Magnetic moments of LaMn9Si2 (I41/amd)

The starting structure is that of LaNi9Si2 (I41/amd), with Ni replaced by Mn.

VASP relaxed the atoms and the lattice in PBE, with PBE PAW potentials (Si, Mn_pv, La), a 520 eV cutoff, Gaussian smearing of 0.1 eV and 5×5×5 k-points along the computed cell's own vectors. The spins are collinear and spin–orbit coupling is left out, so no moment has an orbital part. An atom's moment is the part within a sphere round it, so the atoms' moments needn't add up to the cell's. In a test, such moments on V to Ni lay typically 0.2 to 0.4 μB from measured ordered moments.

Computing times, on virtual CPUs of a shared Intel Xeon server
Method | k-points | Work | Runs | Total CPU time
PBE (VASP) | 5×5×5 | 1 cell of 24 atoms, relaxed | 3 | 4.4 h
A total includes any relaxation, mostly from another method's geometry, and further runs for band edges, spin states, other properties or references, whose cells and meshes can differ.

The PBE formation energy is against the pure elements, each relaxed by the same method, and has no fitted corrections. In a test on known compounds, such values lay typically 0.05 eV per atom from measured enthalpies, and over 0.18 in one case of ten. It doesn't show whether the crystal is stable against other compounds.

Net spin moment of the 24-atom cell: PBE gives 19.16 μB
Formation energy: PBE gives −0.098 eV/atom
Volume: PBE gives 13.05 Å³ per atom

In PBE the state given has parallel spins, and no gap or one of under 0.1 eV. Its spins started with sizes of 4 μB on Mn. The crystal was relaxed from a start with parallel spins. No other order was tried, so the true one is left open. The relaxation kept the symmetry of the atoms and their starting spins. Any distortions of under 0.02 Å were then averaged out.

The crystal is tetragonal, I41/amd (No. 141, origin choice 1), with a = 9.935 Å, c = 6.348 Å. These and the sites are of the conventional cell, and the computed one has 24 atoms.

Element | Site | Position | Spin moment in PBE (μB)
Si | 8d | 1/4, 0, 0.3750 | −0.06
Mn | 4b | 0, 0, 1/2 | 2.34
Mn | 32i | 0.2930, 0.1258, 0.0588 | 0.91
La | 4a | 0, 0, 0 | −0.04